Relaxed structures: Ru2Si3

A uniaxial stress strained Ru2Si3 along [001]. Positive strain is tensile. The atoms and the rest of the lattice relaxed, so that the only stress is the imposed one.

Ru2Si3 (P-4c2), relaxed in PBEsol (VASP):
{"group": "P-4c2", "cell": {"a": 5.551, "c": 8.845}, "sites": [["Ru", "2b", 0.5, 0.5, 0.25], ["Ru", "2c", 0, 0, 0], ["Ru", "4i", 0, 0.5, 0.3719], ["Si", "4f", 0.1704, 0.1704, 0.75], ["Si", "8j", 0.2071, 0.3556, 0.0905]]}

Ru2Si3 (P-4c2), -1.5% uniaxial strain along [001], relaxed in PBEsol (VASP):
{"group": "P-4c2", "cell": {"a": 5.575, "c": 8.712}, "sites": [["Ru", "2b", 0.5, 0.5, 0.25], ["Ru", "2c", 0, 0, 0], ["Ru", "4i", 0, 0.5, 0.3703], ["Si", "4f", 0.1704, 0.1704, 0.75], ["Si", "8j", 0.2058, 0.3552, 0.0912]]}

Ru2Si3 (P-4c2), -3% uniaxial strain along [001], relaxed in PBEsol (VASP):
{"group": "P-4c2", "cell": {"a": 5.599, "c": 8.58}, "sites": [["Ru", "2b", 0.5, 0.5, 0.25], ["Ru", "2c", 0, 0, 0], ["Ru", "4i", 0, 0.5, 0.3688], ["Si", "4f", 0.1705, 0.1705, 0.75], ["Si", "8j", 0.2047, 0.3546, 0.0917]]}

Ru2Si3 (P-4c2), -4.5% uniaxial strain along [001], relaxed in PBEsol (VASP):
{"group": "P-4c2", "cell": {"a": 5.626, "c": 8.447}, "sites": [["Ru", "2b", 0.5, 0.5, 0.25], ["Ru", "2c", 0, 0, 0], ["Ru", "4i", 0, 0.5, 0.3674], ["Si", "4f", 0.1708, 0.1708, 0.75], ["Si", "8j", 0.2038, 0.3538, 0.0922]]}

Ru2Si3 (P-4c2), -4.5% uniaxial strain along [001], other dimensions held, relaxed in PBEsol (VASP):
{"group": "P-4c2", "cell": {"a": 5.551, "c": 8.447}, "sites": [["Ru", "2b", 0.5, 0.5, 0.25], ["Ru", "2c", 0, 0, 0], ["Ru", "4i", 0, 0.5, 0.3678], ["Si", "4f", 0.17, 0.17, 0.75], ["Si", "8j", 0.2041, 0.3552, 0.0917]]}
